Computed properties of HgSn3SbP (P21/m)

The starting structure is a calculated one from the Alexandria database (agm005039028).

Method
PBEsol: plane-wave DFT (VASP), gave the structure
SevenNet-l3i5: machine-learned potential, relaxed for itself
r2SCAN: meta-GGA DFT (VASP), at the PBEsol geometry

Computing times, on virtual CPUs of a shared Intel Xeon server
Method | k-points | One run
PBEsol (VASP) | 5×9×3 | 3.6 min on 2 CPUs
r2SCAN (VASP) | 5×9×3 | 7.3 min on 2 CPUs
HSE06 (VASP) | 3×5×2 | 23 min on 16 CPUs
SevenNet-l3i5 | n/a | under 1 s on 1 CPU
One run is the wall time to compute the 12-atom cell from scratch, at fixed geometry with those k-points, plus any analysis of its bands, orbitals and charges, which differs between methods.

The formation energy's elemental references include orthorhombic P. The density of states is a broadened average over interpolated bands, and can be 20% or more from the value at the Fermi level itself.

Properties
Property | PBEsol | SevenNet-l3i5 | r2SCAN
Formation energy (eV/atom) | 0.006 | 0.056 | n/a
Volume per atom (Å³) | 26.34 | 29.03 | n/a
Bulk modulus (GPa) | n/a | 24 | n/a
Density of states within 0.4 eV of E_F (states/eV per atom) | 0.40 | n/a | 0.36

It has no band gap in PBEsol.

Stability
At 0 K, SevenNet-l3i5 finds no imaginary vibration in a supercell of 24 atoms.

Structure
The crystal is monoclinic (P21/m). Its primitive cell in POSCAR format:
HgSn3SbP
1.0
7.2011 0 0.0167
0 3.943 0
-2.521 0 11.1265
P Sn Sb Hg
2 6 2 2
Direct
0.3813 0.75 0.8683
0.6187 0.25 0.1317
0.0646 0.75 0.6841
0.9354 0.25 0.3159
0.5519 0.75 0.6792
0.4481 0.25 0.3208
0.7366 0.75 0.0135
0.2634 0.25 0.9865
0.7373 0.75 0.4492
0.2627 0.25 0.5508
0.143 0.75 0.1757
0.857 0.25 0.8243